Computed properties of Cu3AgCd2Si2Se8 (C2)

This crystal was built from Cu2CdSiTe4 (I-42m) by replacing 25% of the Cu by Ag in an ordered pattern, then replacing Te by Se.

Structure relaxed by HSE06 in the program VASP. Relaxed separately: r2SCAN (VASP) and the machine-learned potential PET-OMAD-S.

Computing times, on virtual CPUs of a shared Intel Xeon server
Method | k-points | One run
HSE06 (VASP) | 3×3×2 | 10 min on 16 CPUs
r2SCAN (VASP) | 4×4×3 | 3.8 min on 8 CPUs
SCAN (VASP) | 4×4×3 | 8.2 min on 4 CPUs
OFR2 (VASP) | 4×4×3 | 3.5 min on 4 CPUs
r2SCANh (VASP) | 2×2×2 | 3.3 min on 12 CPUs
PET-OMAD-S | n/a | under 1 s on 1 CPU
One run is the wall time to compute the 16-atom cell from scratch, at fixed geometry with those k-points, plus any analysis of its bands, orbitals and charges, which differs between methods. Semilocal runs correct the energies, forces and stresses of HSE06 (VASP) for a coarse k-mesh, and a single run's time leaves them out.

The HSE06 k-mesh is coarse, which can put its gap about 0.05 eV off.

The crystal is monoclinic (C2). Its primitive cell in fractional coordinates:
a, b, c = 6.939, 6.939, 8.188 Å; α, β, γ = 90.01°, 89.99°, 72.27°
Si 0.4968 0.5032 0.9955
Si 0.0032 0.9968 0.5045
Ag 0.9989 0.4989 0.25
Cu 0.501 0.001 0.75
Cu 0.5064 0.0064 0.25
Cu 0.9938 0.4938 0.75
Cd 0.9974 0.003 0.9976
Cd 0.503 0.4974 0.5024
Se 0.1527 0.5999 0.9839
Se 0.6539 0.0921 0.5013
Se 0.1357 0.1051 0.2798
Se 0.63 0.6302 0.778
Se 0.5921 0.1539 0.9987
Se 0.0999 0.6527 0.5161
Se 0.6051 0.6357 0.2202
Se 0.1302 0.13 0.722

Method | Band gap (eV) | Formation energy (eV/atom) | Volume per atom (Å³) | Bulk modulus (GPa)
HSE06 | 1.48 | −0.514 | 23.47 | n/a
r2SCAN | 0.69 | −0.460 | 23.18 | n/a
PET-OMAD-S | n/a | −0.348 | 22.61 | 63

In HSE06 the gap is direct; the valence edge is mainly Se p and Cu d. Local-orbital BLYP in the program SIESTA disagrees on the band gap, giving 0.00 eV. All-electron WC in the program FLEUR disagrees on the band gap, giving 0.22 eV.

At 0 K, PET-OMAD-S finds no imaginary vibration in a supercell of 64 atoms.